Crystal record: TiIr2Au (P4/mmm)

TiIr2Au was modelled from TiIr2Cu (P4/mmm) by replacing Cu by Au.

We optimised the atoms and lattice with plane-wave r2SCAN in our DFT code, keeping the symmetry. For comparison we relaxed it with PBEsol (our DFT code).

Computing times, on virtual CPUs of a shared AMD EPYC server
Method | k-points | One run
r2SCAN (our DFT code) | 10×10×10 | 35 s on 1 CPU
PBEsol (our DFT code) | 10×10×10 | 32 s on 1 CPU
SCAN+rVV10 (VASP) | 10×10×10 | not given
r2SCAN+SOC (our DFT code) | 10×10×10 | 70 s on 1 CPU
HSE06 (our DFT code) | 8×8×8 | 36 s on 4 CPUs
HSE12 (our DFT code) | 8×8×8 | 42 s on 4 CPUs
One run is the wall time to compute the 4-atom cell from scratch, at fixed geometry with those k-points, plus any analysis of its bands, orbitals and charges, which differs between methods.

The plasma energy is the unscreened one, from the bands' slopes on the Fermi surface, which was sampled on a fine grid of its own, and not on the k-mesh. It is not the plasmon's energy, which is shifted by transitions between bands. Among metals that have been measured, Drude fits to optical data mostly come within 10% of such values for simple and noble metals. They are up to about 40% lower for transition metals and their compounds, and lower still for strongly correlated ones. The mean over directions is a root mean square. Spin-orbit coupling can matter with Au and Ir: in tests on metals with 5d elements, it lowered the plasma energy by 5% typically and 17% at most. The resistivity is only the part that phonons cause in a perfect, ordered crystal, by the Boltzmann equation with harmonic phonons and no thermal expansion. In tests, half of 74 compounds measured 1.1 to 2 times r2SCAN's value, or 1.2 to 2.1 times PBEsol's, in part from their defects. A quarter measured more, carbides often several times as much, and a few about a third less than was computed. Spin-orbit coupling is left out, and can matter with Au or Ir: in tests with Ta, W, Re, Ir and Pt, leaving it out put the resistivity 4 to 36% low. The mean over directions is the inverse of the mean conductivity, and is near a polycrystal's value.

{"space_group": "P4/mmm (No. 123)", "abc_angstrom": [3.979, 3.979, 3.776], "angles": [90, 90, 90], "sites": [["Ti", "1a", 0, 0, 0], ["Au", "1c", 0.5, 0.5, 0], ["Ir", "2e", 0, 0.5, 0.5]]}

Property | r2SCAN | PBEsol
Formation energy (eV/atom) | −0.490 | −0.474
Volume per atom (Å³) | 14.94 | 14.71
Resistivity from phonons at 300 K (mean over directions), in μΩ cm | 22.8 | 19.7
Drude plasma energy (mean over directions), in eV | 4.50 | 4.53

It has no band gap in r2SCAN, and the states at the Fermi level are mainly Ir d. It has none in HSE06 or HSE12 either.

At 0 K, r2SCAN finds no imaginary vibration in a supercell of 144 atoms.